Crystal record: ZrPtRuZn (F-43m)

ZrPtRuZn was built from HfPtNiZn (F-43m) by replacing Hf by Zr, then replacing Ni by Ru.

Method
r2SCAN: meta-GGA DFT (our DFT code), gave the structure
HSE06: hybrid DFT (our DFT code), relaxed for itself
PBEsol: plane-wave DFT (our DFT code), relaxed for itself
RPA@r2SCAN: random-phase approximation (VASP), at the r2SCAN geometry

Computing times, on virtual CPUs of a shared AMD EPYC server
Method | k-points | One run
r2SCAN (our DFT code) | 10×10×10 | 61 s on 1 CPU
PBEsol (our DFT code) | 10×10×10 | 26 s on 1 CPU
TPSS (VASP) | 10×10×10 | not given
MS-B86bl (VASP) | 10×10×10 | not given
HSE06 (our DFT code) | 8×8×8 | 69 s on 4 CPUs
HSEsol (our DFT code) | 8×8×8 | 43 s on 4 CPUs
RPA@r2SCAN (VASP) | n/a | not given
PBEsol+DMFT (w2dynamics) | 16×16×16 | not given
One run is the wall time to compute the 4-atom cell from scratch, at fixed geometry with those k-points, plus any analysis of its bands, orbitals and charges, which differs between methods. The RPA's time for a cell covers about twenty starts of its program, on the primitive cell and several k-meshes, which count as one run. DMFT's k-points and times are for primitive cells, which can have fewer atoms, and one run covers its bands and all the iterations of its loop.

The RPA's numerical error is about 5 meV per atom in a crystal with a clear gap and 15 in one without, or at times three times that, so it doesn't resolve smaller differences. HSE06 tends to make a metal's bands too wide and its moments too large, so a GGA is often nearer to measurement. The density of states is a broadened average over interpolated bands, and can be 20% or more from the value at the Fermi level itself.

Structure
The crystal is cubic (F-43m). Its primitive cell in JSON:
{"lattice_angstrom": [[-2.233, 1.2891, 3.6464], [0.0, -2.5784, 3.6464], [2.233, 1.2891, 3.6464]], "species": ["Ru", "Zn", "Zr", "Pt"], "fractional": [[0.25, 0.25, 0.25], [0.5, 0.5, 0.5], [0.0, 0.0, 0.0], [0.75, 0.75, 0.75]]}

Properties
Property | r2SCAN | HSE06 | PBEsol | RPA@r2SCAN
Formation energy (eV/atom) | −0.707 | −0.827 | −0.622 | −0.683
Volume per atom (Å³) | 15.75 | 15.68 | 15.45 | n/a
Bulk modulus (GPa) | n/a | 198 | 202 | n/a
Density of states at E_F (states/eV per atom) | 0.12 | 0.07 | 0.15 | n/a
Shear modulus (GPa) | n/a | 90 | 69 | n/a
Debye temperature from elasticity (K) | n/a | 364 | 320 | n/a
Highest phonon at Γ (cm⁻¹) | 209 | 215 | 208 | n/a

It has no band gap in r2SCAN, and the states at the Fermi level are mainly Ru d and Zr d. It has none in HSE06 or HSEsol either. Dynamical mean-field theory (PBEsol+DMFT in w2dynamics; U = 4.7 eV and J = 0.62 eV on Ru d) describes the paramagnet at 600 K. Such results depend on U and J. The paramagnet is a Fermi liquid. It has a mass enhancement of 1.1 and no large unscreened d moment.

Stability
At 0 K, r2SCAN finds no imaginary vibration at the zone centre.